Relaxed structures: Au

Films of Au with (110) faces were cut to different thicknesses. Each has the bulk's composition, and bare surfaces. The in-plane lattice was held at the bulk's, and all atoms relaxed.

The (110) surface of Au (Im-3m), 4.6 Å film, relaxed in PBEsol (Quantum ESPRESSO):
2
Lattice="2.8061 0 0 -0.9354 2.6457 0 0 0 15.2934" pbc="T T F"
Au 0.935 1.323 6.481
Au 0 0 8.812
